Relaxed structures: V3MnGa2C2

The V and Mn atoms of V3MnGa2C2 were arranged in different patterns on the sites that they share. All patterns used one cell of 16 atoms with 8 of these sites, and the atoms and the lattice relaxed.

V3MnGa2C2 (P3m1), spin-polarized, relaxed in r2SCAN (VASP):
{"group": "P3m1", "cell": {"a": 2.922, "c": 12.718}, "sites": [["C", "1b", "1/3", "2/3", 0.0831], ["C", "1b", "1/3", "2/3", 0.5811], ["Ga", "1a", 0, 0, 0.8329], ["Ga", "1c", "2/3", "1/3", 0.3307], ["Mn", "1a", 0, 0, 0.1685], ["V", "1a", 0, 0, 0.4945], ["V", "1c", "2/3", "1/3", 0.6679], ["V", "1c", "2/3", "1/3", 0.9977]]}

V3MnGa2C2 (P3m1), spin-polarized, relaxed in PBEsol (GPAW):
{"group": "P3m1", "cell": {"a": 2.908, "c": 12.548}, "sites": [["C", "1c", "2/3", "1/3", 0.0901], ["C", "1c", "2/3", "1/3", 0.5803], ["Ga", "1a", 0, 0, 0.8344], ["Ga", "1b", "1/3", "2/3", 0.326], ["Mn", "1a", 0, 0, 0.1647], ["V", "1a", 0, 0, 0.4933], ["V", "1b", "1/3", "2/3", 0.6677], ["V", "1b", "1/3", "2/3", 0.9999]]}

V3MnGa2C2 (P-6m2), spin-polarized, relaxed in PBEsol (GPAW):
{"group": "P-6m2", "cell": {"a": 2.908, "c": 25.098}, "sites": [["C", "2h", "1/3", "2/3", 0.1271], ["C", "2h", "1/3", "2/3", 0.3721], ["Ga", "1a", 0, 0, 0], ["Ga", "1b", 0, 0, 0.5], ["Ga", "2i", "2/3", "1/3", 0.2543], ["Mn", "2g", 0, 0, 0.3349], ["V", "2g", 0, 0, 0.1706], ["V", "2i", "2/3", "1/3", 0.0833], ["V", "2i", "2/3", "1/3", 0.4172]]}

V3MnGa2C2 (P-3m1), P-3m1 order with 17% unlike pairs, spin-polarized, relaxed in PBEsol (GPAW):
{"group": "P-3m1", "cell": {"a": 2.908, "c": 25.102}, "sites": [["C", "1a", 0, 0, 0], ["C", "1b", 0, 0, 0.5], ["C", "2c", 0, 0, 0.2452], ["Ga", "2d", "1/3", "2/3", 0.3731], ["Ga", "2d", "1/3", "2/3", 0.8727], ["Mn", "2d", "1/3", "2/3", 0.208], ["V", "2d", "1/3", "2/3", 0.0437], ["V", "2d", "1/3", "2/3", 0.5436], ["V", "2d", "1/3", "2/3", 0.7097]]}

V3MnGa2C2 (P-3m1), P-3m1 order with 0% unlike pairs, spin-polarized, relaxed in r2SCAN (VASP):
{"group": "P-3m1", "cell": {"a": 2.913, "c": 25.442}, "sites": [["C", "1a", 0, 0, 0], ["C", "1b", 0, 0, 0.5], ["C", "2c", 0, 0, 0.2518], ["Ga", "2d", "1/3", "2/3", 0.1258], ["Ga", "2d", "1/3", "2/3", 0.6229], ["Mn", "2d", "1/3", "2/3", 0.4584], ["V", "2d", "1/3", "2/3", 0.2952], ["V", "2d", "1/3", "2/3", 0.7918], ["V", "2d", "1/3", "2/3", 0.9566]]}

V3MnGa2C2 (P-3m1), P-3m1 order with 0% unlike pairs, spin-polarized, relaxed in PBEsol (GPAW):
{"group": "P-3m1", "cell": {"a": 2.903, "c": 25.238}, "sites": [["C", "1a", 0, 0, 0], ["C", "1b", 0, 0, 0.5], ["C", "2c", 0, 0, 0.2529], ["Ga", "2d", "1/3", "2/3", 0.1264], ["Ga", "2d", "1/3", "2/3", 0.6206], ["Mn", "2d", "1/3", "2/3", 0.4596], ["V", "2d", "1/3", "2/3", 0.2963], ["V", "2d", "1/3", "2/3", 0.7907], ["V", "2d", "1/3", "2/3", 0.9564]]}
